Relaxed structures: Ta17CuN18

A second Cu atom was put on Ta sites at different distances from the first, in Cu-doped TaN. All runs used one cell of 36 atoms, in which the atoms and the lattice relaxed.

Ta17CuN18 (R3m), relaxed in r2SCAN:
{"group": "R3m", "cell": {"a": 9.006, "c": 17.39}, "sites": [["Cu", "3a", 0, 0, 0.9993], ["N", "9b", 0.0711, 0.5356, 0.3334], ["N", "9b", 0.072, 0.536, 0.9999], ["N", "9b", 0.0723, 0.5362, 0.6667], ["N", "9b", 0.0724, 0.5362, 0.166], ["N", "9b", 0.0731, 0.5366, 0.8326], ["N", "9b", 0.0736, 0.5368, 0.5016], ["Ta", "3a", 0, 0, 0.1675], ["Ta", "3a", 0, 0, 0.3322], ["Ta", "3a", 0, 0, 0.5001], ["Ta", "3a", 0, 0, 0.6674], ["Ta", "3a", 0, 0, 0.8322], ["Ta", "18c", 0.0002, 0.3338, 0.5835], ["Ta", "18c", 0.0003, 0.3342, 0.7499]]}

Ta17CuN18 (R3m), relaxed in PBEsol:
{"group": "R3m", "cell": {"a": 8.967, "c": 17.311}, "sites": [["Cu", "3a", 0, 0, 0.9994], ["N", "9b", 0.0705, 0.5353, 0.3334], ["N", "9b", 0.0713, 0.5357, 0.9999], ["N", "9b", 0.0717, 0.5359, 0.1661], ["N", "9b", 0.0723, 0.5362, 0.8327], ["N", "9b", 0.0727, 0.5364, 0.5014], ["N", "9b", 0.0729, 0.5364, 0.6667], ["Ta", "3a", 0, 0, 0.1674], ["Ta", "3a", 0, 0, 0.3323], ["Ta", "3a", 0, 0, 0.5001], ["Ta", "3a", 0, 0, 0.6674], ["Ta", "3a", 0, 0, 0.8323], ["Ta", "18c", 0.0002, 0.3338, 0.5835], ["Ta", "18c", 0.0002, 0.3341, 0.7499]]}

Ta17CuN18 (R3m), relaxed in r2SCAN+SOC:
{"group": "R3m", "cell": {"a": 9.003, "c": 17.383}, "sites": [["Cu", "3a", 0, 0, 0.9994], ["N", "9b", 0.0711, 0.5356, 0.3334], ["N", "9b", 0.072, 0.536, 0.9999], ["N", "9b", 0.0723, 0.5361, 0.6667], ["N", "9b", 0.0724, 0.5362, 0.166], ["N", "9b", 0.0732, 0.5366, 0.8326], ["N", "9b", 0.0736, 0.5368, 0.5015], ["Ta", "3a", 0, 0, 0.1675], ["Ta", "3a", 0, 0, 0.3322], ["Ta", "3a", 0, 0, 0.5001], ["Ta", "3a", 0, 0, 0.6674], ["Ta", "3a", 0, 0, 0.8322], ["Ta", "18c", 0.0001, 0.3338, 0.5835], ["Ta", "18c", 0.0002, 0.3342, 0.7499]]}

Ta8CuN9 (R3m), close pair, relaxed in r2SCAN:
{"group": "R3m", "cell": {"a": 8.983, "c": 17.393}, "sites": [["Cu", "3a", 0, 0, 0.0115], ["Cu", "3a", 0, 0, 0.8315], ["N", "9b", 0.0701, 0.5351, 0.1668], ["N", "9b", 0.0713, 0.5357, 0.9985], ["N", "9b", 0.0718, 0.5359, 0.3336], ["N", "9b", 0.0724, 0.5362, 0.5011], ["N", "9b", 0.0733, 0.5366, 0.8333], ["N", "9b", 0.0739, 0.5369, 0.6647], ["Ta", "3a", 0, 0, 0.1702], ["Ta", "3a", 0, 0, 0.3332], ["Ta", "3a", 0, 0, 0.5014], ["Ta", "3a", 0, 0, 0.663], ["Ta", "18c", 0.001, 0.3337, 0.0829], ["Ta", "18c", 0.0025, 0.334, 0.9163]]}

Ta8CuN9 (R3m), close pair, relaxed in PBEsol:
{"group": "R3m", "cell": {"a": 8.943, "c": 17.304}, "sites": [["Cu", "3a", 0, 0, 0.0037], ["Cu", "3a", 0, 0, 0.8427], ["N", "9b", 0.0697, 0.5348, 0.1666], ["N", "9b", 0.0707, 0.5354, 0.9983], ["N", "9b", 0.0714, 0.5357, 0.3338], ["N", "9b", 0.0723, 0.5362, 0.833], ["N", "9b", 0.0741, 0.537, 0.6653], ["N", "9b", 0.0741, 0.5371, 0.5007], ["Ta", "3a", 0, 0, 0.169], ["Ta", "3a", 0, 0, 0.3327], ["Ta", "3a", 0, 0, 0.5013], ["Ta", "3a", 0, 0, 0.6637], ["Ta", "18c", 0.0001, 0.3354, 0.5829], ["Ta", "18c", 0.0009, 0.3336, 0.0828]]}

Ta8CuN9 (R3m), close pair, relaxed in r2SCAN+SOC:
{"group": "R3m", "cell": {"a": 8.981, "c": 17.385}, "sites": [["Cu", "3a", 0, 0, 0.0113], ["Cu", "3a", 0, 0, 0.8308], ["N", "9b", 0.0701, 0.535, 0.1669], ["N", "9b", 0.0713, 0.5357, 0.9986], ["N", "9b", 0.0718, 0.5359, 0.3335], ["N", "9b", 0.0724, 0.5362, 0.5012], ["N", "9b", 0.0733, 0.5367, 0.8333], ["N", "9b", 0.0739, 0.5369, 0.6648], ["Ta", "3a", 0, 0, 0.1701], ["Ta", "3a", 0, 0, 0.3332], ["Ta", "3a", 0, 0, 0.5013], ["Ta", "3a", 0, 0, 0.663], ["Ta", "18c", 0.0009, 0.3337, 0.0829], ["Ta", "18c", 0.0025, 0.3341, 0.9163]]}

Ta8CuN9 (R3m), middle pair, relaxed in r2SCAN:
{"group": "R3m", "cell": {"a": 9.006, "c": 17.324}, "sites": [["Cu", "3a", 0, 0, 0.0015], ["Cu", "3a", 0, 0, 0.33], ["N", "9b", 0.0698, 0.5349, 0.6665], ["N", "9b", 0.071, 0.5355, 0.3332], ["N", "9b", 0.0728, 0.5364, 0.0004], ["N", "9b", 0.0739, 0.537, 0.5013], ["N", "9b", 0.0741, 0.537, 0.1652], ["N", "9b", 0.0752, 0.5376, 0.834], ["Ta", "3a", 0, 0, 0.1644], ["Ta", "3a", 0, 0, 0.5013], ["Ta", "3a", 0, 0, 0.6665], ["Ta", "3a", 0, 0, 0.8329], ["Ta", "18c", 0, 0.3336, 0.083], ["Ta", "18c", 0.0002, 0.3342, 0.9173]]}

Ta8CuN9 (R3m), middle pair, relaxed in PBEsol:
{"group": "R3m", "cell": {"a": 8.964, "c": 17.251}, "sites": [["Cu", "3a", 0, 0, 0.0012], ["Cu", "3a", 0, 0, 0.3306], ["N", "9b", 0.0704, 0.5352, 0.3332], ["N", "9b", 0.0707, 0.5353, 0.6665], ["N", "9b", 0.0731, 0.5366, 0.5011], ["N", "9b", 0.0732, 0.5366, 0.1654], ["N", "9b", 0.0734, 0.5367, 0.0003], ["N", "9b", 0.0742, 0.5371, 0.8338], ["Ta", "3a", 0, 0, 0.1646], ["Ta", "3a", 0, 0, 0.5012], ["Ta", "3a", 0, 0, 0.6666], ["Ta", "3a", 0, 0, 0.8329], ["Ta", "18c", 0.0001, 0.3337, 0.083], ["Ta", "18c", 0.0004, 0.3343, 0.9172]]}

Ta8CuN9 (R3m), middle pair, relaxed in r2SCAN+SOC:
{"group": "R3m", "cell": {"a": 9.004, "c": 17.315}, "sites": [["Cu", "3a", 0, 0, 0.0015], ["Cu", "3a", 0, 0, 0.3299], ["N", "9b", 0.0699, 0.5349, 0.6665], ["N", "9b", 0.071, 0.5355, 0.3332], ["N", "9b", 0.0728, 0.5364, 0.0004], ["N", "9b", 0.074, 0.537, 0.5013], ["N", "9b", 0.0741, 0.5371, 0.1652], ["N", "9b", 0.0752, 0.5376, 0.8339], ["Ta", "3a", 0, 0, 0.1645], ["Ta", "3a", 0, 0, 0.5012], ["Ta", "3a", 0, 0, 0.6666], ["Ta", "3a", 0, 0, 0.833], ["Ta", "18c", 0, 0.3336, 0.083], ["Ta", "18c", 0.0002, 0.3341, 0.9173]]}

Ta8CuN9 (R3m), far pair, relaxed in r2SCAN:
{"group": "R3m", "cell": {"a": 9.005, "c": 17.323}, "sites": [["Cu", "3a", 0, 0, 0.4921], ["Cu", "3a", 0, 0, 0.9919], ["N", "9b", 0.0715, 0.5357, 0.6678], ["N", "9b", 0.0715, 0.5357, 0.1678], ["N", "9b", 0.0721, 0.536, 0.8329], ["N", "9b", 0.0721, 0.536, 0.3329], ["N", "9b", 0.0732, 0.5366, 0.5013], ["N", "9b", 0.0732, 0.5366, 0.0013], ["Ta", "3a", 0, 0, 0.1682], ["Ta", "3a", 0, 0, 0.3296], ["Ta", "3a", 0, 0, 0.6682], ["Ta", "3a", 0, 0, 0.8296], ["Ta", "18c", 0.0003, 0.3335, 0.9174], ["Ta", "18c", 0.0003, 0.3335, 0.4174]]}

Ta8CuN9 (R3m), far pair, relaxed in PBEsol:
{"group": "R3m", "cell": {"a": 8.963, "c": 17.253}, "sites": [["Cu", "3a", 0, 0, 0.4927], ["Cu", "3a", 0, 0, 0.9928], ["N", "9b", 0.0714, 0.5357, 0.333], ["N", "9b", 0.0714, 0.5357, 0.833], ["N", "9b", 0.0722, 0.5361, 0.1677], ["N", "9b", 0.0722, 0.5361, 0.6677], ["N", "9b", 0.0723, 0.5362, 0.0011], ["N", "9b", 0.0723, 0.5362, 0.5011], ["Ta", "3a", 0, 0, 0.1681], ["Ta", "3a", 0, 0, 0.3298], ["Ta", "3a", 0, 0, 0.6681], ["Ta", "3a", 0, 0, 0.8298], ["Ta", "18c", 0.0001, 0.3338, 0.084], ["Ta", "18c", 0.0001, 0.3338, 0.584]]}

Ta8CuN9 (R3m), far pair, relaxed in r2SCAN+SOC:
{"group": "R3m", "cell": {"a": 9.002, "c": 8.658}, "sites": [["Cu", "3a", 0, 0, 0.0155], ["N", "9b", 0.0715, 0.5358, 0.6646], ["N", "9b", 0.0722, 0.5361, 0.3342], ["N", "9b", 0.0732, 0.5366, 0.9974], ["Ta", "3a", 0, 0, 0.3407], ["Ta", "3a", 0, 0, 0.6636], ["Ta", "18c", 0.0003, 0.3335, 0.1653]]}
